Relaxed structures from a DFT study of B on O's site in ZnInGaO4 (R3m)

They can include metastable forms and reference structures, such as a clean host or a free molecule. Learned potentials proposed many of the starting structures, and made any amorphous part.

A periodic cell (BGa9In9O35Zn9, charge +5), relaxed in r2SCAN:
63
Lattice="-4.966 -8.6013 0 4.966 -8.6013 0 -1.6553 -4.7785 8.5883" pbc="T T T"
Zn 1.455 -8.492 0.01
Zn 3.363 -5.876 0
Zn -3.363 -5.839 0.038
Zn -1.869 -3.345 0.051
B 0.05 -16.984 0.264
O 1.621 -6.606 0.542
O -0.002 -3.745 0.483
O -1.478 -12.574 0.611
O 1.436 -12.544 0.604
O -0.152 -9.542 0.562
O -1.664 -6.651 0.598
O -0.003 -15.583 0.724
O 3.888 -9.198 0.794
O -3.64 -9.057 0.757
O 3.244 -11.47 2.303
O -3.275 -11.437 2.347
O 1.642 -8.606 2.305
O -1.672 -14.317 2.539
O 1.652 -14.291 2.549
Ga -3.17 -9.577 2.529
Ga 3.201 -9.606 2.515
Ga -0.003 -9.532 2.534
Ga 1.632 -6.661 2.509
O -0.001 -5.649 2.547
Ga -0.01 -3.754 2.54
Ga -0.009 -15.086 2.618
Ga -1.627 -12.408 2.576
Ga 1.606 -12.4 2.602
O 0 -11.425 2.625
Ga -1.642 -6.616 2.558
O -1.621 -8.534 2.65
O -1.574 -18.105 4.359
O -3.452 -9.475 4.386
O 0.011 -15.377 4.453
O -3.331 -15.322 4.458
O -1.691 -12.397 4.506
O -5.033 -12.334 4.497
O 0.06 -9.484 4.504
O 1.723 -12.403 4.573
O -1.682 -6.547 4.581
In -1.673 -8.567 5.398
In 1.682 -8.574 5.541
In 0.052 -5.675 5.47
In -0.025 -17.182 5.631
In -1.694 -14.307 5.559
In 1.577 -14.283 5.582
In -3.338 -11.425 5.577
In -0.015 -11.419 5.564
In 3.313 -11.409 5.637
O -1.674 -16.213 6.587
O -3.371 -13.352 6.605
O -0.029 -13.371 6.649
O 1.675 -10.455 6.636
O -1.702 -10.409 6.55
O -4.986 -10.468 6.665
O -0.141 -7.513 6.746
O -3.238 -7.544 6.752
O -1.642 -4.708 7.289
Zn -1.654 -6.649 7.871
Zn -1.69 -16.184 8.544
Zn -3.417 -13.309 8.55
Zn -1.704 -10.534 8.512
Zn 0.199 -8.213 8.545

A periodic cell (BGa9In9O35Zn9, charge +4, atomic moments summing to 0.6 μB), relaxed in r2SCAN:
63
Lattice="-4.966 -8.6013 0 4.966 -8.6013 0 -1.6553 -4.7785 8.5883" pbc="T T T"
Zn -1.783 -8.613 0.02
Zn 1.164 -8.553 0.023
Zn 3.01 -5.376 0.023
Zn 1.583 -2.785 0.013
Zn -3.253 -5.807 0.056
Zn -1.597 -2.949 0.058
O 1.733 -6.76 0.487
O 1.656 -12.466 0.557
O -1.685 -12.238 0.609
O -0.199 -9.665 0.61
B -4.769 -8.726 0.575
O -1.609 -6.75 0.585
O 0.058 -3.872 0.58
O 0.161 -15.92 0.707
O -3.574 -9.428 0.689
O 3.916 -9.377 0.714
O -1.577 -14.346 2.315
O 1.677 -8.698 2.32
O 1.664 -14.375 2.445
O 3.325 -11.485 2.416
Ga 1.673 -12.459 2.53
O -3.281 -11.465 2.545
O -1.659 -8.657 2.545
Ga -1.604 -6.733 2.549
Ga 1.717 -6.749 2.534
O 0.074 -5.795 2.477
Ga 0.047 -3.872 2.544
Ga 0.033 -15.281 2.615
Ga -1.633 -12.425 2.579
O 0.027 -11.508 2.619
Ga -0.01 -9.614 2.582
Ga 3.296 -9.621 2.607
Ga -3.241 -9.615 2.74
O -3.236 -15.357 4.447
O -1.584 -18.159 4.481
O 0.015 -15.386 4.489
O -4.931 -12.478 4.485
O -1.645 -12.532 4.517
O 1.71 -12.476 4.485
O 0.077 -9.55 4.521
O -1.606 -6.731 4.491
O -3.338 -9.56 4.594
In 0.013 -11.502 5.447
In 1.713 -14.413 5.503
In 3.384 -11.513 5.508
In -1.643 -14.395 5.594
In -3.293 -11.529 5.639
In -1.612 -8.62 5.645
In 1.694 -8.618 5.59
In 0.023 -5.77 5.558
In 0.033 -17.244 5.739
O -1.644 -16.278 6.637
O -1.602 -10.568 6.605
O -3.308 -13.455 6.657
O 0.143 -13.379 6.746
O 1.705 -10.675 6.746
O -4.978 -10.584 6.689
O -3.276 -7.631 6.696
O 0.051 -7.644 6.655
O -1.718 -4.764 6.72
Zn 1.795 -12.54 7.797
Zn -1.617 -16.294 8.587
Zn -1.674 -10.531 8.573

A periodic cell (BGa9In9O35Zn9, charge +1), relaxed in r2SCAN:
63
Lattice="-4.966 -8.6013 0 4.966 -8.6013 0 -1.6553 -4.7785 8.5883" pbc="T T T"
Zn -1.686 -8.626 0.02
Zn 1.675 -8.521 0.046
Zn -0.021 -11.391 0.065
Zn -3.329 -5.779 0.065
Zn -1.669 -3.16 0.092
O 1.561 -12.473 0.544
O -1.627 -12.39 0.591
O -3.29 -9.661 0.6
O 0.041 -9.478 0.573
O -1.676 -6.708 0.592
O 1.614 -6.636 0.602
O 0.063 -3.911 0.57
O 3.707 -8.738 0.678
B -0.513 -16.201 0.949
O 3.276 -11.446 2.258
O -1.661 -14.272 2.489
O 1.572 -14.324 2.477
Ga 1.617 -12.395 2.541
O -0.013 -11.419 2.528
O -1.764 -8.676 2.49
O 1.794 -8.66 2.483
Ga -1.726 -6.761 2.538
Ga -0.004 -3.833 2.542
Ga -1.648 -12.395 2.58
O -3.3 -11.53 2.604
Ga -3.567 -9.622 2.623
Ga 0.009 -9.503 2.554
Ga 1.691 -6.717 2.554
Ga -0.057 -15.316 2.747
Ga 3.653 -9.584 2.73
O -0.03 -5.777 2.655
O -3.245 -15.29 4.489
O -1.64 -12.439 4.54
O 1.674 -12.369 4.474
O -5.056 -12.329 4.466
O -0.011 -9.475 4.483
O -1.761 -6.736 4.459
O -1.622 -18.136 4.621
O -0.038 -15.344 4.6
O -3.375 -9.471 4.593
In -0.006 -5.722 5.301
In 1.611 -14.302 5.492
In -3.342 -11.45 5.529
In -0.015 -11.426 5.516
In -1.679 -8.579 5.579
In 1.641 -8.556 5.559
In -1.686 -14.294 5.686
In 3.284 -11.432 5.706
In -0.008 -17.19 5.779
O -1.653 -4.844 6.429
O -3.404 -13.366 6.613
O -1.676 -10.499 6.608
O 1.563 -10.446 6.602
O -0.05 -7.553 6.609
O -1.698 -16.202 6.696
O 0.034 -13.351 6.665
O -4.94 -10.52 6.691
O -3.279 -7.526 6.792
Zn -1.434 -5.563 8.087
Zn 1.489 -10.373 8.541
O -1.766 -20.131 8.576
Zn -1.699 -10.587 8.552
Zn 0.052 -7.752 8.573

A periodic cell (BGa25In25O99Zn25, charge +1), relaxed in r2SCAN:
175
Lattice="-8.2766 -4.7785 8.5883 0 9.557 8.5883 -8.2766 4.7785 -8.5883" pbc="T T T"
Ga -9.879 3.763 -6.373
Ga -6.761 4.171 -6.256
Ga -8.07 6.466 -6.052
B -8.779 3.886 -4.659
O -7.464 3.817 -4.269
O -8.265 6.537 -4.013
O -9.763 3.876 -3.71
In -13.244 1.911 -3.079
In -6.692 1.885 -3.074
In -3.329 1.919 -3.089
In -9.914 7.619 -3.134
In -6.631 7.64 -3.1
In -8.284 10.508 -3.062
In -11.633 4.805 -2.965
In -4.845 4.858 -3.026
In -9.953 1.823 -2.861
In -8.298 4.837 -2.212
O -5.073 2.94 -2.096
O -8.277 8.585 -2.009
O -11.602 2.87 -1.947
O -10.098 5.849 -1.858
O -6.448 5.75 -1.946
O -8.238 2.717 -1.844
Zn -4.947 2.858 -0.068
Zn -14.878 2.862 -0.012
Zn -11.6 2.855 0.031
Zn -8.269 8.618 -0.049
Zn -8.245 2.796 0.135
Zn -10.015 5.798 0.123
Zn -6.524 5.783 0.082
O -8.266 4.804 0.151
O -3.3 1.894 0.511
O -4.913 4.743 0.535
O -8.264 10.527 0.516
O -13.24 1.866 0.575
O -9.95 1.879 0.57
O -6.546 1.873 0.562
O -11.631 4.761 0.576
O -9.934 7.719 0.574
O -6.615 7.687 0.551
O -8.245 2.919 2.387
O -9.871 5.716 2.393
O -6.644 5.709 2.381
O -9.986 11.408 2.402
Ga -11.595 -0.956 2.53
Ga -8.259 -0.956 2.521
Ga -4.93 -0.967 2.51
O -3.242 -0.071 2.474
O -9.923 -0.01 2.509
O -6.59 -0.014 2.519
Ga -13.244 1.895 2.535
Ga -9.93 1.906 2.535
Ga -6.553 1.9 2.522
Ga -3.223 1.861 2.494
O -4.895 2.841 2.514
O -1.541 2.765 2.516
O -14.85 2.909 2.537
O -11.582 2.859 2.516
Ga -4.932 4.749 2.499
Ga -1.623 4.702 2.501
Ga -14.894 4.786 2.521
Ga -11.592 4.771 2.533
O -13.236 5.739 2.509
O -3.288 5.723 2.481
Ga -13.245 7.642 2.509
Ga -9.907 7.685 2.517
Ga -6.618 7.677 2.512
Ga -3.329 7.655 2.497
O -11.593 8.591 2.546
O -8.257 8.651 2.518
O -4.978 8.655 2.508
Ga -11.605 10.483 2.503
Ga -8.266 10.578 2.492
Ga -5.038 10.601 2.489
O -6.659 11.638 2.49
Ga -8.258 4.785 2.637
O -13.244 -0.033 2.684
O -3.308 1.852 4.449
O -5.003 4.791 4.434
O -1.653 4.758 4.436
O -6.63 7.598 4.446
O -3.332 7.646 4.436
O -5.037 10.562 4.448
O -11.552 -0.941 4.497
O -8.26 -0.949 4.468
O -4.922 -0.944 4.471
O -13.205 1.93 4.493
O -9.883 1.935 4.467
O -6.641 1.928 4.452
O -14.902 4.794 4.472
O -11.547 4.807 4.463
O -8.272 4.777 4.519
O -13.253 7.635 4.456
O -9.92 7.605 4.45
O -11.548 10.535 4.486
O -8.346 10.526 4.472
In -8.28 -2.861 5.506
In -6.611 -0.005 5.535
In -4.956 2.869 5.498
In -13.253 5.738 5.54
In -3.316 5.725 5.491
In -14.905 8.593 5.485
In -11.6 8.582 5.492
In -8.277 8.577 5.51
In -4.983 8.602 5.484
In -1.672 8.595 5.486
In -9.888 0.004 5.558
In -11.556 2.902 5.551
In -8.26 2.862 5.608
In -9.932 5.744 5.608
In -6.609 5.733 5.593
O -3.31 3.821 6.542
O -3.343 9.574 6.539
O -9.947 -1.927 6.586
O -6.61 -1.92 6.59
O -8.253 0.948 6.619
O -11.506 0.996 6.623
O -5.011 0.985 6.611
O -13.24 3.832 6.584
O -9.921 3.832 6.631
O -6.595 3.818 6.612
O -14.914 6.705 6.579
O -11.602 6.699 6.607
O -8.268 6.696 6.618
O -4.954 6.703 6.577
O -1.676 6.684 6.553
O -9.942 9.457 6.637
O -6.629 9.528 6.573
O -13.242 9.556 6.55
Zn -3.322 3.815 8.503
Zn -1.679 6.599 8.507
Zn -14.916 6.727 8.543
Zn -4.973 6.685 8.543
Zn -6.601 9.531 8.546
Zn -13.221 9.57 8.492
Zn -3.336 9.56 8.497
Zn -9.891 -1.943 8.565
Zn -8.268 0.935 8.594
Zn -11.542 0.962 8.597
Zn -4.989 0.965 8.581
Zn -9.945 3.833 8.604
Zn -6.618 3.818 8.582
Zn -13.245 3.867 8.552
Zn -11.613 6.715 8.578
Zn -8.283 6.697 8.589
Zn -9.933 9.519 8.611
O -1.606 8.605 8.948
O -14.913 8.655 9.011
O -8.25 -2.889 9.078
O -9.92 -0.042 9.135
O -6.613 -0.013 9.13
O -11.616 2.876 9.129
O -8.283 2.863 9.119
O -4.954 2.872 9.133
O -6.626 5.738 9.124
O -3.348 5.705 9.094
O -13.275 5.77 9.123
O -9.956 5.758 9.126
O -8.255 8.611 9.146
O -4.945 8.591 9.123
O -11.622 8.623 9.159
O -8.274 0.945 11.062
Ga -8.287 2.856 11.085
O -9.942 3.827 11.058
O -6.626 3.818 11.073
Ga -9.953 5.742 11.091
Ga -6.627 5.733 11.088
O -11.611 6.701 11.094
O -8.286 6.691 11.078
O -4.962 6.68 11.091
O -8.294 2.853 13.022
O -9.954 5.742 13.028
O -6.621 5.741 13.028
O -8.291 4.777 15.081
Zn -8.246 4.848 16.994

A periodic cell (BGa25In25O99Zn25, charge +3), relaxed in r2SCAN:
175
Lattice="-8.2766 -4.7785 8.5883 0 9.557 8.5883 -8.2766 4.7785 -8.5883" pbc="T T T"
B -8.284 5.02 -8.166
Ga -9.776 3.907 -5.955
Ga -6.786 3.907 -5.953
Ga -8.28 6.55 -5.883
O -9.87 3.829 -4.059
O -6.694 3.831 -4.057
O -8.281 6.61 -4.001
In -8.283 10.459 -3.113
In -13.24 1.927 -3.044
In -9.934 1.904 -2.976
In -6.632 1.904 -2.975
In -3.326 1.927 -3.04
In -11.593 4.771 -2.994
In -4.971 4.773 -2.995
In -9.954 7.619 -2.983
In -6.609 7.62 -2.983
In -8.282 4.756 -2.832
O -11.598 2.855 -1.962
O -4.968 2.857 -1.962
O -8.282 8.602 -1.97
O -8.284 2.822 -1.907
O -9.967 5.73 -1.909
O -6.597 5.731 -1.907
Zn -8.269 12.668 -0.935
Zn -13.299 0.048 -0.035
Zn -3.273 0.046 -0.025
Zn -14.894 2.837 -0.014
Zn -1.673 2.833 -0.011
Zn -11.593 2.859 0.015
Zn -4.972 2.86 0.015
Zn -8.282 8.486 -0.008
Zn -6.501 11.062 0.042
Zn -8.282 2.842 0.071
Zn -9.958 5.713 0.066
Zn -6.604 5.714 0.067
Zn -10.059 11.103 0.059
O -8.28 10.462 0.522
O -13.265 1.917 0.564
O -9.956 1.896 0.568
O -6.608 1.895 0.567
O -3.302 1.918 0.567
O -11.619 4.762 0.574
O -8.28 4.774 0.567
O -4.944 4.762 0.576
O -9.958 7.65 0.574
O -6.604 7.652 0.577
O -9.95 11.561 2.284
O -6.61 11.561 2.294
O -3.203 -0.052 2.407
O -13.362 -0.05 2.413
Ga -11.642 -0.954 2.515
Ga -8.282 -0.956 2.523
Ga -4.925 -0.955 2.514
O -9.968 -0.025 2.493
O -6.598 -0.025 2.493
Ga -13.282 1.883 2.532
Ga -9.947 1.894 2.532
Ga -6.614 1.895 2.531
Ga -3.282 1.883 2.533
O -14.98 2.808 2.49
O -11.621 2.838 2.524
O -4.941 2.839 2.528
O -1.583 2.808 2.494
O -8.281 2.851 2.5
Ga -14.919 4.732 2.522
Ga -1.643 4.733 2.523
Ga -11.601 4.757 2.536
Ga -8.28 4.77 2.539
Ga -4.958 4.758 2.538
O -13.274 5.694 2.521
O -9.944 5.731 2.503
O -6.615 5.732 2.507
O -3.286 5.696 2.52
Ga -13.26 7.607 2.518
Ga -9.943 7.647 2.547
Ga -6.618 7.648 2.549
Ga -3.3 7.609 2.521
O -11.616 8.585 2.526
O -8.28 8.63 2.513
O -4.945 8.586 2.535
Ga -11.625 10.507 2.546
Ga -8.279 10.547 2.53
Ga -4.941 10.51 2.549
O -8.283 10.575 4.442
O -8.283 -0.952 4.47
O -11.636 -0.942 4.467
O -4.929 -0.941 4.464
O -13.279 1.879 4.476
O -9.937 1.897 4.473
O -6.626 1.896 4.472
O -3.286 1.876 4.477
O -14.882 4.749 4.506
O -11.587 4.763 4.481
O -8.282 4.773 4.477
O -4.975 4.765 4.483
O -1.685 4.75 4.508
O -13.245 7.591 4.49
O -9.942 7.648 4.486
O -6.625 7.648 4.49
O -3.317 7.591 4.494
O -11.556 10.529 4.464
O -5.008 10.528 4.47
In -14.873 8.647 5.354
In -1.692 8.646 5.368
In -8.283 -2.861 5.539
In -9.939 -0.008 5.538
In -6.626 -0.008 5.537
In -11.586 2.847 5.533
In -4.978 2.847 5.532
In -8.283 2.856 5.541
In -13.224 5.709 5.544
In -8.284 8.602 5.541
In -9.933 5.725 5.552
In -6.633 5.724 5.553
In -3.339 5.71 5.55
In -11.59 8.598 5.564
In -4.976 8.598 5.566
O -9.923 -1.928 6.621
O -6.641 -1.928 6.618
O -11.585 0.949 6.618
O -8.283 0.943 6.601
O -4.978 0.947 6.616
O -13.245 3.826 6.626
O -9.94 3.811 6.601
O -6.625 3.81 6.601
O -3.32 3.823 6.624
O -11.615 6.683 6.61
O -8.284 6.691 6.605
O -4.952 6.682 6.613
O -13.282 9.546 6.585
O -9.935 9.547 6.616
O -6.634 9.546 6.615
O -3.286 9.545 6.594
O -15.032 6.791 6.743
O -1.528 6.797 6.748
Zn -11.557 0.903 8.583
Zn -8.283 0.939 8.553
Zn -5.005 0.905 8.581
Zn -13.174 3.707 8.588
Zn -3.387 3.713 8.586
Zn -9.92 3.81 8.554
Zn -6.648 3.805 8.553
Zn -11.537 6.706 8.572
Zn -8.282 6.695 8.567
Zn -5.027 6.702 8.575
Zn -9.954 9.544 8.598
Zn -6.616 9.542 8.598
O -8.282 -3.164 9.107
O -6.662 -0.061 9.149
O -9.923 5.71 9.133
O -6.644 5.707 9.133
O -11.671 8.613 9.12
O -8.285 8.602 9.141
O -4.902 8.611 9.12
O -15.374 9.034 9.079
O -1.192 9.035 9.082
O -9.901 -0.064 9.15
O -11.533 2.811 9.159
O -8.283 2.838 9.158
O -5.031 2.814 9.158
O -13.116 5.63 9.163
O -3.441 5.635 9.158
O -8.281 0.919 11.14
Ga -8.282 2.839 11.094
Ga -9.932 5.745 11.084
Ga -6.635 5.747 11.081
O -11.588 6.701 11.08
O -8.283 6.693 11.079
O -4.977 6.699 11.073
O -9.933 3.821 11.161
O -6.63 3.82 11.172
O -9.952 5.795 13.036
O -6.616 5.801 13.033
O -8.285 2.8 13.054
O -8.279 4.703 15.083

A periodic cell (BGa25In25O99Zn25, charge +5), relaxed in r2SCAN:
175
Lattice="-8.2766 -4.7785 8.5883 0 9.557 8.5883 -8.2766 4.7785 -8.5883" pbc="T T T"
Ga -6.299 3.633 -6.061
Ga -10.118 3.741 -6.039
Ga -8.296 6.909 -6.04
O -6.701 3.863 -4.27
O -9.855 3.869 -4.225
O -8.28 6.593 -4.23
In -6.631 1.889 -3.081
In -11.594 4.789 -3.051
In -4.95 4.797 -3.085
In -9.945 7.644 -3.055
In -13.254 1.91 -3.031
In -9.933 1.89 -3.04
In -3.31 1.914 -3.019
In -8.265 4.77 -2.989
In -6.602 7.656 -3.045
In -8.278 10.524 -3.033
O -11.569 2.864 -2.022
O -8.274 2.858 -2.027
O -5.014 2.896 -2.038
O -9.927 5.731 -2.027
O -6.613 5.734 -2.03
O -8.265 8.582 -2.026
Zn -5.038 2.911 -0.057
Zn -3.548 0.083 -0.017
Zn -14.785 2.93 -0.008
Zn -11.53 2.886 -0.03
Zn -8.27 2.86 -0.029
Zn -1.834 3.032 -0.017
Zn -9.927 5.728 -0.033
Zn -6.608 5.728 -0.032
Zn -8.265 8.52 -0.038
Zn -9.932 11.297 -0.011
Zn -13 0.033 0.08
B -0.513 0.334 0.113
Zn -6.524 11.214 0.094
O -13.215 1.904 0.538
O -9.92 1.888 0.518
O -6.619 1.885 0.518
O -3.344 1.936 0.527
O -11.589 4.78 0.503
O -8.267 4.775 0.494
O -4.938 4.792 0.519
O -9.939 7.643 0.503
O -6.593 7.644 0.519
O -8.256 10.473 0.535
O -3.383 -0.023 2.368
O -14.905 2.923 2.376
O -1.674 2.945 2.379
O -13.222 5.716 2.43
O -9.924 5.728 2.45
Ga -13.16 7.6 2.384
O -11.56 8.596 2.432
O -9.98 11.458 2.351
Ga -11.457 -0.993 2.546
Ga -8.26 -0.959 2.525
Ga -5.038 -0.989 2.519
O -13.09 0 2.497
O -9.876 0.012 2.51
O -6.632 0.002 2.506
Ga -13.206 1.927 2.511
Ga -9.91 1.919 2.495
Ga -6.626 1.913 2.493
Ga -3.346 1.932 2.496
O -11.568 2.87 2.46
O -8.268 2.871 2.455
O -4.978 2.874 2.474
Ga -14.885 4.848 2.498
Ga -11.563 4.771 2.487
Ga -8.268 4.775 2.479
Ga -4.968 4.783 2.494
Ga -1.66 4.862 2.519
O -6.618 5.725 2.457
O -3.316 5.745 2.509
Ga -9.915 7.626 2.488
Ga -6.616 7.621 2.497
Ga -3.297 7.634 2.526
O -4.947 8.545 2.513
O -8.27 8.579 2.463
Ga -4.864 10.417 2.548
Ga -11.638 10.473 2.495
Ga -8.274 10.469 2.51
O -6.545 11.33 2.484
O -13.278 1.936 4.428
O -9.934 1.92 4.44
O -6.616 1.91 4.435
O -3.274 1.888 4.41
O -11.58 4.772 4.438
O -8.277 4.78 4.422
O -4.96 4.777 4.436
O -13.052 7.535 4.375
O -9.924 7.643 4.438
O -6.629 7.645 4.441
O -8.318 10.533 4.424
O -11.556 -0.975 4.491
O -8.27 -0.954 4.49
O -4.954 -0.974 4.468
O -14.883 4.825 4.479
O -1.633 4.782 4.47
O -3.305 7.642 4.493
O -11.618 10.483 4.475
O -4.934 10.498 4.491
In -14.75 8.526 4.9
In -9.923 0.035 5.534
In -6.619 0.022 5.518
In -11.567 2.877 5.512
In -8.273 2.88 5.488
In -4.973 2.872 5.484
In -9.913 5.724 5.5
In -6.629 5.727 5.49
In -3.328 5.723 5.519
In -8.276 8.579 5.511
In -4.991 8.578 5.536
In -8.295 -2.798 5.597
In -13.191 5.707 5.559
In -11.54 8.573 5.556
In -1.723 8.587 5.598
O -6.619 3.823 6.542
O -6.631 -1.934 6.649
O -11.597 0.975 6.573
O -8.266 0.977 6.571
O -4.96 0.964 6.564
O -13.238 3.828 6.596
O -9.922 3.827 6.574
O -3.312 3.815 6.562
O -11.578 6.686 6.599
O -8.275 6.681 6.574
O -4.976 6.673 6.573
O -14.92 6.872 6.64
O -13.428 9.475 6.628
O -9.936 9.55 6.596
O -6.644 9.557 6.572
O -9.935 -1.888 6.66
O -1.635 6.716 6.655
O -3.329 9.551 6.662
Zn -15.167 8.721 7.44
Zn -11.59 0.998 8.54
Zn -8.258 1.022 8.512
Zn -4.959 0.951 8.522
Zn -9.917 3.837 8.526
Zn -6.626 3.828 8.468
Zn -3.309 3.812 8.52
Zn -5.015 6.649 8.516
Zn -8.282 6.672 8.526
Zn -6.664 9.542 8.54
Zn -13.187 3.753 8.564
Zn -11.499 6.641 8.557
Zn -9.853 9.542 8.566
O -6.649 0.03 9.11
O -9.898 0.088 9.133
O -11.53 2.87 9.144
O -8.244 2.908 9.14
O -4.991 2.879 9.073
O -6.641 5.688 9.139
O -3.357 5.735 9.105
O -5.026 8.536 9.129
O -8.254 8.553 9.143
O -13.115 5.663 9.154
O -9.883 5.707 9.167
O -11.476 8.532 9.152
O -8.315 -3.299 9.327
O -14.734 8.51 9.268
O -1.233 8.923 9.371
O -8.264 1.004 11.134
Ga -8.305 2.886 11.055
O -9.929 3.825 11.144
Ga -9.889 5.711 11.138
Ga -6.65 5.757 11.054
O -8.277 6.69 11.14
O -4.997 6.66 11.123
O -6.579 3.802 11.235
O -11.522 6.654 11.17
O -8.334 2.914 13.111
O -6.687 5.773 13.101
O -9.854 5.691 13.184
O -8.543 4.949 15.9

A periodic cell (BGa25In25O99Zn25, charge +4, atomic moments summing to 0.6 μB), relaxed in r2SCAN:
175
Lattice="-8.2766 -4.7785 8.5883 0 9.557 8.5883 -8.2766 4.7785 -8.5883" pbc="T T T"
Ga -6.461 3.731 -6.052
Ga -9.929 3.879 -6.03
Ga -8.322 6.661 -6.027
O -6.692 3.864 -4.195
O -9.874 3.862 -4.149
O -8.283 6.621 -4.145
In -6.635 1.902 -3.061
In -4.964 4.797 -3.061
In -13.255 1.918 -3.029
In -9.937 1.911 -3.024
In -3.321 1.919 -3.028
In -11.593 4.79 -3.037
In -9.944 7.645 -3.036
In -6.622 7.651 -3.025
In -8.287 10.521 -3.029
In -8.276 4.778 -2.944
O -11.589 2.861 -1.999
O -8.276 2.856 -1.989
O -5.005 2.891 -2.019
O -9.946 5.742 -1.988
O -6.61 5.739 -1.989
O -8.271 8.606 -1.998
B -0.583 0.346 -0.063
Zn -3.454 0.064 -0.01
Zn -14.851 2.875 0.001
Zn -11.55 2.886 -0.016
Zn -8.274 2.86 -0.001
Zn -5.024 2.902 -0.041
Zn -1.782 2.966 -0.01
Zn -9.936 5.736 -0.007
Zn -6.613 5.736 -0.001
Zn -8.272 8.554 -0.016
Zn -9.917 11.397 0
Zn -13.026 0.035 0.101
Zn -6.542 11.262 0.104
O -13.23 1.908 0.538
O -9.933 1.896 0.539
O -6.621 1.895 0.54
O -3.351 1.938 0.529
O -11.597 4.78 0.524
O -8.276 4.779 0.519
O -4.951 4.788 0.541
O -9.938 7.652 0.524
O -6.606 7.655 0.54
O -8.264 10.498 0.538
O -9.947 11.556 2.344
O -3.309 -0.019 2.401
O -14.979 2.837 2.354
O -1.636 2.877 2.402
O -13.256 5.702 2.436
Ga -13.16 7.597 2.382
O -11.566 8.629 2.437
Ga -11.502 -0.981 2.546
Ga -4.979 -0.965 2.526
Ga -8.254 -0.95 2.522
O -13.153 -0.006 2.495
O -9.892 0.005 2.509
O -6.608 -0.002 2.507
Ga -13.248 1.916 2.521
Ga -9.929 1.915 2.513
Ga -6.623 1.913 2.511
Ga -3.324 1.921 2.5
O -11.597 2.861 2.479
O -8.277 2.868 2.475
O -4.967 2.869 2.497
Ga -14.918 4.782 2.498
Ga -11.584 4.768 2.501
Ga -8.278 4.78 2.493
Ga -4.967 4.781 2.511
Ga -1.652 4.797 2.527
O -9.939 5.738 2.47
O -6.622 5.735 2.476
O -3.302 5.726 2.509
Ga -9.921 7.648 2.501
Ga -6.622 7.642 2.514
Ga -3.303 7.626 2.523
O -8.276 8.612 2.48
O -4.95 8.566 2.51
Ga -11.601 10.529 2.498
Ga -8.283 10.515 2.521
Ga -4.9 10.453 2.546
O -6.571 11.395 2.492
O -13.29 1.935 4.442
O -3.284 1.897 4.429
O -8.283 4.783 4.437
O -13.05 7.534 4.365
O -8.321 10.544 4.441
O -11.574 -0.961 4.488
O -4.952 -0.963 4.475
O -8.272 -0.943 4.483
O -9.945 1.92 4.454
O -6.624 1.91 4.452
O -14.895 4.804 4.475
O -11.592 4.773 4.45
O -4.966 4.782 4.453
O -1.641 4.772 4.476
O -3.316 7.637 4.484
O -9.929 7.653 4.45
O -6.635 7.654 4.454
O -11.607 10.499 4.473
O -4.955 10.507 4.488
In -14.756 8.522 4.868
In -9.934 0.032 5.54
In -6.622 0.02 5.531
In -11.583 2.874 5.522
In -8.282 2.878 5.502
In -4.971 2.87 5.497
In -9.922 5.729 5.508
In -6.633 5.735 5.503
In -3.328 5.726 5.531
In -8.28 8.595 5.522
In -4.994 8.589 5.54
In -8.302 -2.797 5.565
In -13.207 5.709 5.559
In -11.547 8.584 5.558
In -1.727 8.59 5.568
O -9.942 -1.893 6.639
O -6.645 -1.942 6.64
O -11.602 0.973 6.587
O -8.277 0.971 6.585
O -4.97 0.96 6.58
O -13.25 3.833 6.605
O -9.934 3.83 6.584
O -6.625 3.825 6.554
O -3.316 3.824 6.579
O -11.59 6.692 6.602
O -8.283 6.689 6.584
O -4.978 6.684 6.584
O -1.639 6.726 6.643
O -14.921 6.881 6.613
O -13.422 9.481 6.611
O -9.944 9.559 6.605
O -6.643 9.562 6.586
O -3.33 9.559 6.639
Zn -15.155 8.743 7.403
Zn -4.979 0.932 8.539
Zn -8.275 0.989 8.532
Zn -9.926 3.829 8.538
Zn -6.622 3.824 8.482
Zn -3.3 3.837 8.537
Zn -8.279 6.684 8.538
Zn -4.994 6.675 8.532
Zn -11.589 0.967 8.556
Zn -13.2 3.765 8.577
Zn -11.519 6.652 8.562
Zn -9.86 9.551 8.577
Zn -6.629 9.554 8.556
O -8.408 -3.276 9.145
O -9.908 0.037 9.139
O -6.66 -0.01 9.113
O -11.546 2.856 9.144
O -8.248 2.893 9.132
O -4.98 2.872 9.074
O -6.628 5.698 9.132
O -3.326 5.764 9.112
O -8.245 8.573 9.142
O -4.982 8.565 9.137
O -13.143 5.679 9.153
O -9.894 5.713 9.153
O -14.768 8.527 9.232
O -11.49 8.545 9.152
O -1.362 8.943 9.151
Ga -8.313 2.865 11.048
Ga -6.636 5.769 11.047
O -8.275 0.98 11.117
O -9.934 3.823 11.119
Ga -9.904 5.72 11.122
O -11.541 6.664 11.149
O -8.277 6.694 11.118
O -4.985 6.679 11.114
O -6.585 3.803 11.216
O -8.341 2.902 13.082
O -9.867 5.698 13.142
O -6.681 5.776 13.079
O -8.542 4.937 15.734
